Relaxed structures: Sc2In2AlN5

In Sc2In2AlN5, every Al atom was replaced by B or Y. Each began in the structure of Sc2In2AlN5, and the atoms and the lattice relaxed within its symmetry.

Sc2In2AlN5 (R3m), relaxed in HSE06 (our DFT code):
{"group": "R3m", "cell": {"a": 3.171, "c": 38.465}, "sites": [["Al", "3a", 0, 0, 0.4009], ["In", "3a", 0, 0, 0.0023], ["In", "3a", 0, 0, 0.1987], ["N", "3a", 0, 0, 0.0969], ["N", "3a", 0, 0, 0.3001], ["N", "3a", 0, 0, 0.4965], ["N", "3a", 0, 0, 0.7057], ["N", "3a", 0, 0, 0.9013], ["Sc", "3a", 0, 0, 0.6006], ["Sc", "3a", 0, 0, 0.797]]}

Sc2In2AlN5 (R3m), relaxed in PBEsol0 (our DFT code):
{"group": "R3m", "cell": {"a": 3.151, "c": 38.183}, "sites": [["Al", "3a", 0, 0, 0.4009], ["In", "3a", 0, 0, 0.0023], ["In", "3a", 0, 0, 0.1988], ["N", "3a", 0, 0, 0.0969], ["N", "3a", 0, 0, 0.3001], ["N", "3a", 0, 0, 0.4965], ["N", "3a", 0, 0, 0.7056], ["N", "3a", 0, 0, 0.9013], ["Sc", "3a", 0, 0, 0.6005], ["Sc", "3a", 0, 0, 0.797]]}

Sc2In2AlN5 (R3m), relaxed in vdW-DF-cx (SIESTA):
{"group": "R3m", "cell": {"a": 3.194, "c": 38.685}, "sites": [["Al", "3a", 0, 0, 0.4011], ["In", "3a", 0, 0, 0.0021], ["In", "3a", 0, 0, 0.1987], ["N", "3a", 0, 0, 0.0973], ["N", "3a", 0, 0, 0.2994], ["N", "3a", 0, 0, 0.496], ["N", "3a", 0, 0, 0.7062], ["N", "3a", 0, 0, 0.9018], ["Sc", "3a", 0, 0, 0.6004], ["Sc", "3a", 0, 0, 0.797]]}

Sc2In2BN5 (R3m), unstable to distortion according to a learned potential, relaxed in HSE06 (our DFT code):
{"group": "R3m", "cell": {"a": 3.126, "c": 37.527}, "sites": [["B", "3a", 0, 0, 0.5981], ["In", "3a", 0, 0, 0.8027], ["In", "3a", 0, 0, 0.9946], ["N", "3a", 0, 0, 0.0989], ["N", "3a", 0, 0, 0.2897], ["N", "3a", 0, 0, 0.5061], ["N", "3a", 0, 0, 0.698], ["N", "3a", 0, 0, 0.9065], ["Sc", "3a", 0, 0, 0.2069], ["Sc", "3a", 0, 0, 0.3987]]}

Sc2In2BN5 (R3m), unstable to distortion according to a learned potential, relaxed in PBEsol (our DFT code):
{"group": "R3m", "cell": {"a": 3.127, "c": 37.471}, "sites": [["B", "3a", 0, 0, 0.4022], ["In", "3a", 0, 0, 0.0053], ["In", "3a", 0, 0, 0.1972], ["N", "3a", 0, 0, 0.0936], ["N", "3a", 0, 0, 0.3017], ["N", "3a", 0, 0, 0.4936], ["N", "3a", 0, 0, 0.7109], ["N", "3a", 0, 0, 0.9013], ["Sc", "3a", 0, 0, 0.6012], ["Sc", "3a", 0, 0, 0.793]]}

Sc2In2BN5 (R3m), unstable to distortion according to a learned potential, relaxed in r2SCAN (our DFT code):
{"group": "R3m", "cell": {"a": 3.142, "c": 37.654}, "sites": [["B", "3a", 0, 0, 0.402], ["In", "3a", 0, 0, 0.0053], ["In", "3a", 0, 0, 0.1973], ["N", "3a", 0, 0, 0.0938], ["N", "3a", 0, 0, 0.3019], ["N", "3a", 0, 0, 0.494], ["N", "3a", 0, 0, 0.71], ["N", "3a", 0, 0, 0.9011], ["Sc", "3a", 0, 0, 0.6012], ["Sc", "3a", 0, 0, 0.7932]]}

Sc2In2YN5 (R3m), relaxed in HSE06 (our DFT code):
{"group": "R3m", "cell": {"a": 3.294, "c": 39.58}, "sites": [["In", "3a", 0, 0, 0.002], ["In", "3a", 0, 0, 0.7992], ["N", "3a", 0, 0, 0.0987], ["N", "3a", 0, 0, 0.3017], ["N", "3a", 0, 0, 0.5003], ["N", "3a", 0, 0, 0.703], ["N", "3a", 0, 0, 0.8971], ["Sc", "3a", 0, 0, 0.1976], ["Sc", "3a", 0, 0, 0.4006], ["Y", "3a", 0, 0, 0.5998]]}

Sc2In2YN5 (R3m), relaxed in PBEsol0 (our DFT code):
{"group": "R3m", "cell": {"a": 3.271, "c": 39.264}, "sites": [["In", "3a", 0, 0, 0.002], ["In", "3a", 0, 0, 0.7992], ["N", "3a", 0, 0, 0.0987], ["N", "3a", 0, 0, 0.3018], ["N", "3a", 0, 0, 0.5001], ["N", "3a", 0, 0, 0.703], ["N", "3a", 0, 0, 0.897], ["Sc", "3a", 0, 0, 0.1976], ["Sc", "3a", 0, 0, 0.4006], ["Y", "3a", 0, 0, 0.5999]]}

Sc2In2YN5 (R3m), relaxed in vdW-DF-cx (SIESTA):
{"group": "R3m", "cell": {"a": 3.311, "c": 39.649}, "sites": [["In", "3a", 0, 0, 0.2007], ["In", "3a", 0, 0, 0.9982], ["N", "3a", 0, 0, 0.1029], ["N", "3a", 0, 0, 0.2964], ["N", "3a", 0, 0, 0.499], ["N", "3a", 0, 0, 0.6989], ["N", "3a", 0, 0, 0.9018], ["Sc", "3a", 0, 0, 0.5995], ["Sc", "3a", 0, 0, 0.8022], ["Y", "3a", 0, 0, 0.4004]]}
